Crystal record: KHClI (Pm)

The starting structure is a calculated one from the Alexandria database (agm005201958).

The geometry is from r2SCAN (our DFT code, 500 eV cutoff) under symmetry constraints. Values from the hybrid HSE06 (our DFT code) and PBEsol (our DFT code) follow a separate relaxation.

Computing times, on virtual CPUs of a shared Intel Xeon server
Method | k-points | One run
r2SCAN (our DFT code) | 6×7×5 | 1.7 min on 1 CPU
PBEsol (our DFT code) | 6×7×5 | 61 s on 1 CPU
SCAN+rVV10 (VASP) | 6×7×5 | not given
r2SCAN+SOC (our DFT code) | 6×7×5 | 1.9 min on 2 CPUs
DD-r2SCANH (our DFT code) | 4×4×3 | 3 min on 1 CPU
HSE06 (our DFT code) | 4×4×3 | 1.9 min on 1 CPU
One run is the wall time to compute the 4-atom cell from scratch, at fixed geometry with those k-points, plus any analysis of its bands, orbitals and charges, which differs between methods. One run of DD-r2SCANH (our DFT code) leaves out the run for its permittivity. Semilocal runs correct the energies, forces and stresses of HSE06 (our DFT code) for a coarse k-mesh, and a single run's time leaves them out.

Spin-orbit coupling is left out of the properties listed below, though the crystal holds I. The formation energy's elemental references include the I2 molecule. The HSE06 k-mesh is coarse, which can put its gap about 0.05 eV off.

Band gap (eV): r2SCAN gives 4.55, HSE06 gives 4.88, PBEsol gives 4.05
Formation energy (eV/atom): r2SCAN gives −1.177, HSE06 gives −1.105, PBEsol gives −1.095
Volume per atom (Å³): r2SCAN gives 37.09, HSE06 gives 38.83, PBEsol gives 35.91
Mean static permittivity: r2SCAN gives 4.8, PBEsol gives 5.3
Bulk modulus (GPa): HSE06 gives 6, PBEsol gives 6

In r2SCAN the gap is direct; the valence edge is mainly I p. Local-orbital LDA in the program SIESTA disagrees on the volume per atom, giving 30.34 Å³. The hybrid DD-r2SCANH in our DFT code disagrees on the band gap, giving 6.90 eV.

At 0 K, r2SCAN finds no imaginary vibration at the zone centre, though local-orbital LDA in the program SIESTA finds almost no stiffness against one strain.

data_KHClI
_symmetry_space_group_name_H-M 'Pm'
_symmetry_Int_Tables_number 6
_cell_length_a 4.876
_cell_length_b 4.657
_cell_length_c 6.657
_cell_angle_alpha 90
_cell_angle_beta 101.06
_cell_angle_gamma 90
loop_
_atom_site_label
_atom_site_fract_x
_atom_site_fract_y
_atom_site_fract_z
H1 0.8303 0.5 0.4759
Cl1 0.0238 0.5 0.6502
K1 0.9981 0 0.9964
I1 0.5427 0.5 0.1575